Relaxed structures: MnSn2

In MnSn2, a fraction x of the Mn atoms was replaced by Ru. Every composition used one cell of 12 atoms with 4 of these sites, and the atoms and the lattice relaxed.

MnSn2 (I4/mcm), spin-polarized, relaxed in r2SCAN (doubtful: the k-mesh, or the interpolation on it, may be too coarse):
{"group": "I4/mcm", "cell": {"a": 6.765, "c": 5.497}, "sites": [["Mn", "4a", 0, 0, 0.25], ["Sn", "8h", 0.1649, 0.3351, 0]]}

MnSn2 (I4/mcm), spin-polarized, relaxed in HSE06:
{"group": "I4/mcm", "cell": {"a": 6.945, "c": 5.642}, "sites": [["Mn", "4a", 0, 0, 0.25], ["Sn", "8h", 0.1601, 0.3399, 0]]}

Mn3RuSn8 (P422), spin-polarized, relaxed in PBEsol:
{"group": "P422", "cell": {"a": 6.513, "c": 5.364}, "sites": [["Mn", "1b", 0, 0, 0.5], ["Mn", "1c", 0.5, 0.5, 0], ["Mn", "1d", 0.5, 0.5, 0.5], ["Ru", "1a", 0, 0, 0], ["Sn", "8p", 0.1649, 0.3417, 0.2461]]}

MnRuSn4 (I422), spin-polarized, relaxed in r2SCAN:
{"group": "I422", "cell": {"a": 6.619, "c": 5.468}, "sites": [["Mn", "2b", 0, 0, 0.5], ["Ru", "2a", 0, 0, 0], ["Sn", "8j", 0.1608, 0.3392, 0.25]]}

MnRuSn4 (I422), spin-polarized, relaxed in PBEsol:
{"group": "I422", "cell": {"a": 6.52, "c": 5.408}, "sites": [["Mn", "2b", 0, 0, 0.5], ["Ru", "2a", 0, 0, 0], ["Sn", "8j", 0.1614, 0.3386, 0.25]]}

MnRuSn4 (I422), spin-polarized, relaxed in HSE06:
{"group": "I422", "cell": {"a": 6.637, "c": 5.478}, "sites": [["Mn", "2b", 0, 0, 0.5], ["Ru", "2a", 0, 0, 0], ["Sn", "8j", 0.1596, 0.3404, 0.25]]}

MnRu3Sn8 (P422), spin-polarized, relaxed in PBEsol:
{"group": "P422", "cell": {"a": 6.434, "c": 5.598}, "sites": [["Mn", "1c", 0.5, 0.5, 0], ["Ru", "1a", 0, 0, 0], ["Ru", "1b", 0, 0, 0.5], ["Ru", "1d", 0.5, 0.5, 0.5], ["Sn", "8p", 0.159, 0.3345, 0.2533]]}
